Orthorhombic In6P2AsSb3 from first principles

The starting structure is that of InP (F-43m), with 1/2 of the P replaced by Sb and 1/6 of the P replaced by As in one ordered arrangement.

Our DFT code relaxed the cell in PBEsol, with our DFT code's soft PAW datasets, plane waves to 420 eV, Gaussian smearing of 0.02 eV. That geometry also served for the hybrid PBE0 (VASP). A copy was also relaxed with the machine-learned potential PET-OMAD-S.

Computing times, on virtual CPUs of a shared Intel Xeon (Granite Rapids) server
Method | k-points | One run
PBEsol (our DFT code) | 6×6×2 | 3.6 min on 1 CPU
r2SCAN (our DFT code) | 6×6×2 | 2.4 min on 2 CPUs
PBE0 (VASP) | 3×3×1 | not given
PET-OMAD-S | n/a | under 1 s on 1 CPU
One run is the wall time to compute the 12-atom cell from scratch, at fixed geometry with those k-points, plus any analysis of its bands, orbitals and charges, which differs between methods.

The formation energy's elemental references include orthorhombic P.

Method | Band gap (eV) | Formation energy (eV/atom) | Volume per atom (Å³) | Bulk modulus (GPa)
PBEsol | 0.00 | −0.101 | 30.27 | 51
PBE0 | 1.12 | n/a | n/a | n/a
PET-OMAD-S | n/a | −0.107 | 30.23 | 49

It has no band gap in PBEsol.

At 0 K, PBEsol finds no imaginary vibration at the zone centre.

The crystal is orthorhombic, Pmm2 (No. 25), with a = 4.413 Å, b = 4.414 Å, c = 18.648 Å. Its sites are P 1b (0, 1/2, 0.9287), 1c (1/2, 0, 0.0752); As 1c (1/2, 0, 0.4107); In 1a (0, 0, 0.0020), 1d (1/2, 1/2, 0.1490), 1a (0, 0, 0.3309), 1d (1/2, 1/2, 0.4904), 1a (0, 0, 0.6728), 1d (1/2, 1/2, 0.8549); Sb 1b (0, 1/2, 0.2401), 1b (0, 1/2, 0.5817), 1c (1/2, 0, 0.7637).